Cubic Mg3Cr2Si from first principles

The starting structure is that of Ni2Zn3Si (Fd-3m), with Ni replaced by Cr, and Zn replaced by Mg.

Method
VASP relaxed the atoms and the lattice in PBE, with PBE PAW potentials (Mg, Si, Cr_pv), a 520 eV cutoff, Gaussian smearing of 0.1 eV and 4×4×4 k-points along the computed cell's own vectors. The spins are collinear and spin–orbit coupling is left out, so no moment has an orbital part. An atom's moment is the part within a sphere round it, so the atoms' moments needn't add up to the cell's. In a test, such moments on V to Ni lay typically 0.2 to 0.4 μB from measured ordered moments. In a test, a search of spin orders like the one below ended with antiparallel spins for three in four known antiferromagnets, and with parallel ones for seven in eight ferromagnets.

Computing times, on virtual CPUs of a shared Intel Xeon server
Method | k-points | Work | Runs | Total CPU time
PBE (VASP) | 4×4×4 | 1 cell of 24 atoms, relaxed | 4 | 72 min
A total includes any relaxation, mostly from another method's geometry, and further runs for band edges, spin states, other properties or references, whose cells and meshes can differ.

The PBE formation energy is against the pure elements, each relaxed by the same method, and has no fitted corrections. In a test on known compounds, such values lay typically 0.05 eV per atom from measured enthalpies, and over 0.18 in one case of ten.

Results
Property | Method and value
Net spin moment of the 24-atom cell | PBE gives 18.74 μB
Formation energy | PBE gives 0.087 eV/atom
Volume | PBE gives 17.08 Å³ per atom

In PBE the state given has parallel spins, and no gap or one of under 0.1 eV. Its spins started with sizes of 3 μB on Cr. The crystal was first relaxed from a start with parallel spins, and two other patterns of signs were then tried at that geometry. The first state is the one given. The nearest other had antiparallel spins that cancel, and lay 39 meV per atom of Cr above it. An order that wasn't tried may lie lower. The relaxation kept the symmetry of the atoms and their starting spins. Any distortions of under 0.02 Å were then averaged out.

As the formation energy is positive, the crystal is unstable against its elements in this method.

Structure
The crystal is cubic (Fd-3m). Its 24-atom cell in fractional coordinates:
a, b, c = 8.337, 8.337, 8.337 Å; α, β, γ = 60°, 60°, 60°
Mg 0.3063 0.3063 0.6937
Mg 0.6937 0.6937 0.3063
Mg 0.3063 0.6937 0.3063
Mg 0.6937 0.3063 0.6937
Mg 0.6937 0.3063 0.3063
Mg 0.3063 0.6937 0.6937
Mg 0.9437 0.9437 0.5563
Mg 0.5563 0.5563 0.9437
Mg 0.9437 0.5563 0.9437
Mg 0.5563 0.9437 0.5563
Mg 0.5563 0.9437 0.9437
Mg 0.9437 0.5563 0.5563
Si 0.625 0.125 0.125
Si 0.125 0.625 0.125
Si 0.125 0.125 0.625
Si 0.125 0.125 0.125
Cr 0.2348 0.9217 0.9217
Cr 0.9217 0.2348 0.9217
Cr 0.9217 0.9217 0.2348
Cr 0.9217 0.9217 0.9217
Cr 0.0152 0.3283 0.3283
Cr 0.3283 0.0152 0.3283
Cr 0.3283 0.3283 0.0152
Cr 0.3283 0.3283 0.3283

Spin moments in μB, in the same order of atoms:
PBE: 0.00 0.00 0.00 0.00 0.00 0.00 0.00 0.00 0.00 0.00 0.00 0.00 −0.07 −0.07 −0.07 −0.07 2.21 2.21 2.21 2.21 2.21 2.21 2.21 2.21